Relaxed structures: FeCo2In4

In FeCo2In4, a fraction x of the In atoms was replaced by Ga. Every composition used one cell of 7 atoms with 4 of these sites, and the atoms and the lattice relaxed.

FeCo2In4 (I4/mmm), spin-polarized, relaxed in r2SCAN (our DFT code) (doubtful: the run may have ended in a false, metastable or unconverged electronic or spin state):
{"group": "I4/mmm", "cell": {"a": 6.193, "c": 6.423}, "sites": [["Co", "4c", 0, 0.5, 0], ["Fe", "2a", 0, 0, 0], ["In", "8f", 0.25, 0.25, 0.25]]}

FeCo2In4 (I4/mmm), spin-polarized, relaxed in HISS (our DFT code) (doubtful):
{"group": "I4/mmm", "cell": {"a": 6.394, "c": 6.607}, "sites": [["Co", "4c", 0, 0.5, 0], ["Fe", "2a", 0, 0, 0], ["In", "8f", 0.25, 0.25, 0.25]]}

FeCo2In3Ga (C2/m), spin-polarized, relaxed in PBEsol (our DFT code) (doubtful):
{"group": "C2/m", "cell": {"a": 6.103, "b": 8.435, "c": 5.18, "beta": 124.32}, "sites": [["Co", "4f", 0.25, 0.25, 0.5], ["Fe", "2a", 0, 0, 0], ["Ga", "2c", 0, 0, 0.5], ["In", "2d", 0, 0.5, 0.5], ["In", "4e", 0.25, 0.25, 0]]}

FeCo2In3Ga (C2/m), spin-polarized, relaxed in HISS (our DFT code) (doubtful):
{"group": "C2/m", "cell": {"a": 6.545, "b": 8.777, "c": 5.444, "beta": 124.92}, "sites": [["Co", "4f", 0.25, 0.25, 0.5], ["Fe", "2a", 0, 0, 0], ["Ga", "2c", 0, 0, 0.5], ["In", "2d", 0, 0.5, 0.5], ["In", "4e", 0.25, 0.25, 0]]}

FeCo2In2Ga2 (Fmmm), spin-polarized, relaxed in PBEsol (our DFT code) (doubtful):
{"group": "Fmmm", "cell": {"a": 6.035, "b": 8.13, "c": 8.432}, "sites": [["Co", "8c", 0, 0.25, 0.25], ["Fe", "4a", 0, 0, 0], ["Ga", "8d", 0.25, 0, 0.25], ["In", "8e", 0.25, 0.25, 0]]}

FeCo2In2Ga2 (Fmmm), spin-polarized, relaxed in HISS (our DFT code) (doubtful):
{"group": "Fmmm", "cell": {"a": 6.552, "b": 8.413, "c": 8.759}, "sites": [["Co", "8c", 0, 0.25, 0.25], ["Fe", "4a", 0, 0, 0], ["Ga", "8d", 0.25, 0, 0.25], ["In", "8e", 0.25, 0.25, 0]]}

FeCo2InGa3 (C2/m), spin-polarized, relaxed in PBEsol (our DFT code) (doubtful):
{"group": "C2/m", "cell": {"a": 5.87, "b": 8.207, "c": 4.868, "beta": 124.57}, "sites": [["Co", "4f", 0.25, 0.25, 0.5], ["Fe", "2a", 0, 0, 0], ["Ga", "2c", 0, 0, 0.5], ["Ga", "4e", 0.25, 0.25, 0], ["In", "2d", 0, 0.5, 0.5]]}

FeCo2InGa3 (C2/m), spin-polarized, relaxed in HISS (our DFT code) (doubtful):
{"group": "C2/m", "cell": {"a": 6.32, "b": 8.616, "c": 5.021, "beta": 125.85}, "sites": [["Co", "4f", 0.25, 0.25, 0.5], ["Fe", "2a", 0, 0, 0], ["Ga", "2c", 0, 0, 0.5], ["Ga", "4e", 0.25, 0.25, 0], ["In", "2d", 0, 0.5, 0.5]]}

FeCo2Ga4 (I4/mmm), spin-polarized, relaxed in BEEF-vdW (VASP):
{"group": "I4/mmm", "cell": {"a": 5.696, "c": 5.804}, "sites": [["Co", "4c", 0, 0.5, 0], ["Fe", "2a", 0, 0, 0], ["Ga", "8f", 0.25, 0.25, 0.25]]}

FeCo2Ga4 (I4/mmm), spin-polarized, relaxed in HSE06 (our DFT code) (doubtful):
{"group": "I4/mmm", "cell": {"a": 5.812, "c": 5.571}, "sites": [["Co", "4c", 0, 0.5, 0], ["Fe", "2a", 0, 0, 0], ["Ga", "8f", 0.25, 0.25, 0.25]]}
